MgYLuO4 (I4mm)

This crystal was built from MgLaLuO4 (I4mm; itself made from MgLa2O4 by substitution) by replacing La by Y.

PBEsol: plane-wave DFT (VASP), gave the structure
PBE0@PBE: hybrid DFT (GPAW), at the PBEsol geometry
SevenNet-0: machine-learned potential, relaxed for itself
MS2: meta-GGA DFT (GPAW), at the PBEsol geometry

Computing times, on virtual CPUs of a shared server
Method | k-points | One run
PBEsol (VASP) | 7×7×7 | not given
MS2 (GPAW) | 7×7×7 | 6.4 min on 6 CPUs
PBE0@PBE (GPAW) | 4×4×4 | 8.8 min on 2 CPUs
SevenNet-0 | n/a | under 1 s on 1 CPU
One run is the wall time to compute the 7-atom cell from scratch, at fixed geometry with those k-points, plus any analysis of its bands, orbitals and charges, which differs between methods.

A machine-learned potential finds that this structure, once disturbed, distorts and gains at least 165 meV per atom. PBEsol (VASP): With the Lu_3 pseudopotential, Lu's bonds to O and F come out up to about 1% shorter than in all-electron runs with the same functional, and volumes up to 4% smaller.

The crystal is tetragonal (I4mm). Its primitive cell in extended XYZ format, in Å:
7
Lattice="0 -3.7334 0 -3.7334 0 0 1.8667 -1.8667 -5.7696" pbc="T T T"
O 0 -1.867 -0.037
O -1.867 -3.733 -0.037
O 0 -3.733 -2.084
O -1.867 -1.867 -3.646
Mg 0 -3.733 -0.008
Y 0 -3.733 -4.185
Lu -1.867 -1.867 -1.542

Mg has 6 O at 1.87 to 2.13 Å.

Property | Method and value
Band gap (eV) | PBEsol gives 3.20, PBE0@PBE gives 5.70, MS2 gives 3.48
Formation energy (eV/atom) | PBEsol gives −3.215, SevenNet-0 gives −3.094
Volume per atom (Å³) | PBEsol gives 11.49, SevenNet-0 gives 12.02
Harmonic-mean electron mass (m_e) | PBEsol gives 0.512
Mean electronic permittivity | PBEsol gives 4.55
Highest TO phonon at Γ (cm⁻¹) | PBEsol gives 888, SevenNet-0 gives 828

In PBEsol the gap is indirect; the valence edge is mainly O p; the conduction edge is mainly Y d and Lu d.

At 0 K, PBEsol finds it unstable, with imaginary vibration at the zone centre (down to 134i cm⁻¹).